Hf2Ti3B2C3 (Cm)

The starting structure is that of TiC (Fm-3m), with 2/5 of the Ti replaced by Hf and 2/5 of the C replaced by B in one ordered arrangement.

Structure relaxed by PBE in the program GPAW. Relaxed separately: the machine-learned potential PET-OMat-S.

Computing times, on virtual CPUs of a shared server
Method | k-points | One run
PBE (GPAW) | 8×8×6 | 2.5 min on 8 CPUs
r2SCAN (VASP) | 8×8×6 | not given
PET-OMat-S | n/a | under 1 s on 1 CPU
One run is the wall time to compute the 10-atom cell from scratch, at fixed geometry with those k-points, plus any analysis of its bands, orbitals and charges, which differs between methods.

The density of states is a broadened average over interpolated bands, and can be 20% or more from the value at the Fermi level itself. The formation energy's elemental references include diamond-cubic C. The k-mesh alone can make changes of about 3% in the density of states, so its trend here is hardly resolved.

The crystal is monoclinic (Cm). Its primitive cell in JSON:
{"lattice_angstrom": [[3.626, -3.5895, 2.2813], [3.626, -3.5895, -2.2813], [-0.063, 7.1802, 0.0]], "species": ["B", "B", "C", "C", "C", "Ti", "Ti", "Ti", "Hf", "Hf"], "fractional": [[0.0921, 0.0921, 0.7879], [0.2899, 0.2899, 0.3943], [0.5009, 0.5009, 0.0014], [0.7095, 0.7095, 0.6063], [0.906, 0.906, 0.2066], [0.988, 0.988, 0.9902], [0.2022, 0.2022, 0.6028], [0.7907, 0.7907, 0.387], [0.4135, 0.4135, 0.2119], [0.6071, 0.6071, 0.8118]]}

At 0 K, PET-OMat-S finds no imaginary vibration in a supercell of 80 atoms.

Property | PBE | PET-OMat-S
Formation energy (eV/atom) | −0.648 | −0.650
Volume per atom (Å³) | 11.78 | 11.75
Bulk modulus (GPa) | n/a | 210
Density of states at E_F (states/eV per atom) | 0.31 | n/a

It has no band gap in PBE.